Relaxed structures: MgLa12In3

The amount of Hf in MgLa12In3 was varied, by putting it in place of one La atom (site 2 of 5) in cells of 32 and 16 atoms. In each cell the atoms and the lattice relaxed.

MgLa12In3 (P4/mmm), relaxed in PBEsol:
{"group": "P4/mmm", "cell": {"a": 4.993, "c": 19.82}, "sites": [["In", "1d", 0.5, 0.5, 0.5], ["In", "2h", 0.5, 0.5, 0.2503], ["La", "1a", 0, 0, 0], ["La", "1b", 0, 0, 0.5], ["La", "2g", 0, 0, 0.251], ["La", "4i", 0, 0.5, 0.1274], ["La", "4i", 0, 0.5, 0.3755], ["Mg", "1c", 0.5, 0.5, 0]]}

MgLa12In3 (P4/mmm), relaxed in r2SCAN+SOC:
{"group": "P4/mmm", "cell": {"a": 5.098, "c": 20.284}, "sites": [["In", "1d", 0.5, 0.5, 0.5], ["In", "2h", 0.5, 0.5, 0.2507], ["La", "1a", 0, 0, 0], ["La", "1b", 0, 0, 0.5], ["La", "2g", 0, 0, 0.2499], ["La", "4i", 0, 0.5, 0.1274], ["La", "4i", 0, 0.5, 0.3754], ["Mg", "1c", 0.5, 0.5, 0]]}

MgLa12In3 (P4/mmm), relaxed in HSE06:
{"group": "P4/mmm", "cell": {"a": 5.12, "c": 20.392}, "sites": [["In", "1d", 0.5, 0.5, 0.5], ["In", "2h", 0.5, 0.5, 0.2508], ["La", "1a", 0, 0, 0], ["La", "1b", 0, 0, 0.5], ["La", "2g", 0, 0, 0.2488], ["La", "4i", 0, 0.5, 0.1274], ["La", "4i", 0, 0.5, 0.375], ["Mg", "1c", 0.5, 0.5, 0]]}

Hf substituting for La (site 2 of 5) in MgLa12In3 (P4/mmm), 4.17% Hf, relaxed in r2SCAN (doubtful: the cells may differ in a second way, such as a distortion that only some of them made, so their differences needn't come from the stated change):
{"group": "I4/mmm", "cell": {"a": 7.107, "c": 40.898}, "sites": [["Hf", "2a", 0, 0, 0], ["In", "4c", 0, 0.5, 0], ["In", "8g", 0, 0.5, 0.1242], ["La", "2b", 0, 0, 0.5], ["La", "4e", 0, 0, 0.1304], ["La", "4e", 0, 0, 0.2393], ["La", "4e", 0, 0, 0.3842], ["La", "16m", 0.2308, 0.2308, 0.0599], ["La", "16m", 0.2309, 0.2309, 0.3142], ["Mg", "4d", 0, 0.5, 0.25]]}

Hf substituting for La (site 2 of 5) in MgLa12In3 (P4/mmm), 4.17% Hf, relaxed in PBEsol (doubtful: a reported test of magnetic order or of stability may not show what is said of it):
{"group": "I4/mmm", "cell": {"a": 6.99, "c": 39.767}, "sites": [["Hf", "2a", 0, 0, 0], ["In", "4c", 0, 0.5, 0], ["In", "8g", 0, 0.5, 0.1238], ["La", "2b", 0, 0, 0.5], ["La", "4e", 0, 0, 0.1277], ["La", "4e", 0, 0, 0.2483], ["La", "4e", 0, 0, 0.3804], ["La", "16m", 0.2345, 0.2345, 0.0601], ["La", "16m", 0.2459, 0.2459, 0.3143], ["Mg", "4d", 0, 0.5, 0.25]]}

Hf substituting for La (site 2 of 5) in MgLa12In3 (P4/mmm), 4.17% Hf, relaxed in r2SCAN+SOC (doubtful: the cells may differ in a second way, such as a distortion that only some of them made, so their differences needn't come from the stated change):
{"group": "I4/mmm", "cell": {"a": 7.108, "c": 40.894}, "sites": [["Hf", "2a", 0, 0, 0], ["In", "4c", 0, 0.5, 0], ["In", "8g", 0, 0.5, 0.1242], ["La", "2b", 0, 0, 0.5], ["La", "4e", 0, 0, 0.1304], ["La", "4e", 0, 0, 0.2394], ["La", "4e", 0, 0, 0.3841], ["La", "16m", 0.2308, 0.2308, 0.0599], ["La", "16m", 0.231, 0.231, 0.3142], ["Mg", "4d", 0, 0.5, 0.25]]}

Hf substituting for La (site 2 of 5) in MgLa12In3 (P4/mmm), 4.17% Hf, relaxed in HSE06 (doubtful: the cells may differ in a second way, such as a distortion that only some of them made, so their differences needn't come from the stated change):
{"group": "I4/mmm", "cell": {"a": 7.123, "c": 41.207}, "sites": [["Hf", "2a", 0, 0, 0], ["In", "4c", 0, 0.5, 0], ["In", "8g", 0, 0.5, 0.1242], ["La", "2b", 0, 0, 0.5], ["La", "4e", 0, 0, 0.1299], ["La", "4e", 0, 0, 0.2395], ["La", "4e", 0, 0, 0.3841], ["La", "16m", 0.2295, 0.2295, 0.3144], ["La", "16m", 0.231, 0.231, 0.0597], ["Mg", "4d", 0, 0.5, 0.25]]}

Hf substituting for La (site 2 of 5) in MgLa12In3 (P4/mmm), 8.33% Hf, relaxed in r2SCAN:
{"group": "P4/mmm", "cell": {"a": 5.074, "c": 19.909}, "sites": [["Hf", "1b", 0, 0, 0.5], ["In", "1d", 0.5, 0.5, 0.5], ["In", "2h", 0.5, 0.5, 0.2542], ["La", "1a", 0, 0, 0], ["La", "2g", 0, 0, 0.2535], ["La", "4i", 0, 0.5, 0.13], ["La", "4i", 0, 0.5, 0.386], ["Mg", "1c", 0.5, 0.5, 0]]}

Hf substituting for La (site 2 of 5) in MgLa12In3 (P4/mmm), 8.33% Hf, relaxed in PBEsol:
{"group": "P4/mmm", "cell": {"a": 4.964, "c": 19.53}, "sites": [["Hf", "1b", 0, 0, 0.5], ["In", "1d", 0.5, 0.5, 0.5], ["In", "2h", 0.5, 0.5, 0.2537], ["La", "1a", 0, 0, 0], ["La", "2g", 0, 0, 0.2556], ["La", "4i", 0, 0.5, 0.13], ["La", "4i", 0, 0.5, 0.3851], ["Mg", "1c", 0.5, 0.5, 0]]}

Hf substituting for La (site 2 of 5) in MgLa12In3 (P4/mmm), 8.33% Hf, relaxed in r2SCAN+SOC:
{"group": "P4/mmm", "cell": {"a": 5.073, "c": 19.919}, "sites": [["Hf", "1b", 0, 0, 0.5], ["In", "1d", 0.5, 0.5, 0.5], ["In", "2h", 0.5, 0.5, 0.2542], ["La", "1a", 0, 0, 0], ["La", "2g", 0, 0, 0.2534], ["La", "4i", 0, 0.5, 0.13], ["La", "4i", 0, 0.5, 0.386], ["Mg", "1c", 0.5, 0.5, 0]]}

Hf substituting for La (site 2 of 5) in MgLa12In3 (P4/mmm), 8.33% Hf, relaxed in HSE06:
{"group": "P4/mmm", "cell": {"a": 5.101, "c": 19.973}, "sites": [["Hf", "1b", 0, 0, 0.5], ["In", "1d", 0.5, 0.5, 0.5], ["In", "2h", 0.5, 0.5, 0.2543], ["La", "1a", 0, 0, 0], ["La", "2g", 0, 0, 0.2534], ["La", "4i", 0, 0.5, 0.1302], ["La", "4i", 0, 0.5, 0.3863], ["Mg", "1c", 0.5, 0.5, 0]]}
